Computed properties of BaV2H2 (P-3m1)

BaV2H2 was derived from BaGa2H2 (P-3m1) by replacing Ga by V.

The geometry is from PBEsol (our DFT code, 420 eV cutoff) under symmetry constraints. Single-point runs followed with LAK (VASP). Values from the machine-learned potential MACE-MPA-0 and PBE (GPAW) follow a separate relaxation.

Computing times, on virtual CPUs of a shared Intel Xeon (Granite Rapids) server
Method | k-points | One run
PBEsol (our DFT code) | 9×9×7 | 6.6 s on 1 CPU
PBE (GPAW) | 9×9×7 | not given
LAK (VASP) | 9×9×7 | not given
MACE-MPA-0 | n/a | under 1 s on 1 CPU
One run is the wall time to compute the 5-atom cell from scratch, at fixed geometry with those k-points, plus any analysis of its bands, orbitals and charges, which differs between methods.

The cell's proportions changed by 31% as it relaxed. A machine-learned potential finds that this structure, once disturbed, distorts and gains at least 207 meV per atom. The density of states is a broadened average over interpolated bands, and can be 20% or more from the value at the Fermi level itself.

The crystal is trigonal (P-3m1). Its primitive cell in POSCAR format:
BaV2H2
1.0
4.022 0 0
-2.011 3.4832 0
0 0 5.5954
H V Ba
2 2 1
Direct
0.3333 0.6667 0.1899
0.6667 0.3333 0.8101
0.3333 0.6667 0.495
0.6667 0.3333 0.505
0 0 0

At 0 K, PBEsol finds it unstable, with imaginary vibration at the zone centre (down to 244i cm⁻¹). In PBEsol it is unstable against its elements.

Formation energy (eV/atom): PBEsol gives 0.401, MACE-MPA-0 gives 0.364, PBE gives 0.433
Volume per atom (Å³): PBEsol gives 15.68, MACE-MPA-0 gives 17.93, PBE gives 16.83
Density of states at E_F (states/eV per atom): PBEsol gives 0.97, LAK gives 0.83, PBE gives 1.04
Highest phonon at Γ (cm⁻¹): PBEsol gives 1648, MACE-MPA-0 gives 1639

It has no band gap in PBEsol, and the states at the Fermi level are mainly V d.